Computed properties of YMnSe2 (P4/mmm)

This crystal was modelled from BiSe (Fm-3m) by replacing 50% of the Bi by Y in an ordered pattern, then replacing Bi by Mn.

We optimised the atoms and lattice with plane-wave PBEsol in VASP, keeping the symmetry. For comparison we relaxed it with the machine-learned potential SevenNet-0.

Computing times, on virtual CPUs of a shared server
Method | k-points | One run
PBEsol (VASP) | 10×10×7 | 3.9 min on 1 CPU
SevenNet-0 | n/a | under 1 s on 1 CPU
One run is the wall time to compute the 4-atom cell from scratch, at fixed geometry with those k-points, plus any analysis of its bands, orbitals and charges, which differs between methods.

A machine-learned potential finds that this structure, once disturbed, distorts and gains at least 22 meV per atom. The density of states is a broadened average over interpolated bands, and can be 20% or more from the value at the Fermi level itself. In a related crystal, the mean Fermi velocity still moved on a denser k-mesh. The formation energy's elemental references include antiferromagnetic fcc Mn. The Fermi velocity is from interpolated bands, which at times puts it 10 to 20% too low. Bulk YMnSe2 was computed with parallel spins. At its relaxed geometry under PBEsol, the lower of two antiparallel starts ends about 20 meV per magnetic atom higher, and no other order was tried.

data_YMnSe2
_symmetry_space_group_name_H-M 'P4/mmm'
_symmetry_Int_Tables_number 123
_cell_length_a 3.93
_cell_length_b 3.93
_cell_length_c 5.569
_cell_angle_alpha 90
_cell_angle_beta 90
_cell_angle_gamma 90
loop_
_atom_site_label
_atom_site_fract_x
_atom_site_fract_y
_atom_site_fract_z
Se1 0 0 0.5
Se2 0.5 0.5 0
Y1 0 0 0
Mn1 0.5 0.5 0.5

Property | PBEsol | SevenNet-0
Formation energy (eV/atom) | −1.047 | −1.046
Spin moment per atom (μB) | 1.08 | n/a
Volume per atom (Å³) | 21.50 | 22.92
Bulk modulus (GPa) | n/a | 77
Density of states at E_F (states/eV per atom) | 0.42 | n/a
Mean Fermi velocity (10⁵ m/s) | 5.2 | n/a

It has no band gap in PBEsol, and the states at the Fermi level are mainly Mn d and Y d.

At 0 K, SevenNet-0 finds it unstable, with imaginary vibration at the zone centre (down to 85i cm⁻¹).